Computed properties of Zr2Pt2AlBi (I-42d)

The starting structure is a calculated one from the Open Quantum Materials Database.

r2SCAN: meta-GGA DFT (our DFT code), gave the structure
HSE06: hybrid DFT (our DFT code), at the r2SCAN geometry
PBEsol: plane-wave DFT (our DFT code), relaxed for itself
r2SCAN+SOC: meta-GGA DFT (our DFT code), at the r2SCAN geometry

Computing times, on virtual CPUs of a shared Intel Xeon server
Method | k-points | One run
r2SCAN (our DFT code) | 5×5×5 | 2 min on 2 CPUs
r2SCAN (VASP) | 5×5×5 | not given
PBEsol (our DFT code) | 5×5×5 | 2.3 min on 1 CPU
r2SCAN+SOC (our DFT code) | 5×5×5 | 5.5 min on 2 CPUs
HSE06 (our DFT code) | 3×3×3 | 2.2 min on 2 CPUs
HISS+SOC (our DFT code) | 3×3×3 | 7.9 min on 6 CPUs
One run is the wall time to compute the 12-atom cell from scratch, at fixed geometry with those k-points, plus any analysis of its bands, orbitals and charges, which differs between methods. Semilocal runs correct the energies, forces and stresses of HSE06 (our DFT code) and HISS+SOC (our DFT code) for a coarse k-mesh, and a single run's time leaves them out.

The HSE06 k-mesh is coarse, which can put its gap about 0.1 eV off.

{"space_group": "I-42d (No. 122)", "abc_angstrom": [6.366, 6.366, 12.703], "angles": [90, 90, 90], "sites": [["Al", "4a", 0, 0, 0], ["Zr", "8c", 0, 0, 0.2454], ["Pt", "8d", 0.25, 0.2711, 0.375], ["Bi", "4b", 0, 0, 0.5]]}

Band gap (eV): r2SCAN gives 1.10, HSE06 gives 1.29, PBEsol gives 0.98, r2SCAN+SOC gives 0.97
Formation energy (eV/atom): r2SCAN gives −1.039, PBEsol gives −0.914
Volume per atom (Å³): r2SCAN gives 21.45, PBEsol gives 21.04
Bulk modulus (GPa): PBEsol gives 137
Harmonic-mean electron mass (m_e): r2SCAN gives 0.762, HSE06 gives 0.663, PBEsol gives 0.737, r2SCAN+SOC gives 1.581
Harmonic-mean hole mass (m_e): r2SCAN gives 0.65, HSE06 gives 0.59, r2SCAN+SOC gives 0.59
Shear modulus (GPa): PBEsol gives 60
Debye temperature from elasticity (K): PBEsol gives 287
Highest TO phonon at Γ (cm⁻¹): PBEsol gives 299

In r2SCAN the gap is direct; the valence edge is mainly Zr d; the conduction edge is mainly Zr d and Pt d.

At 0 K, PBEsol finds no imaginary vibration at the zone centre.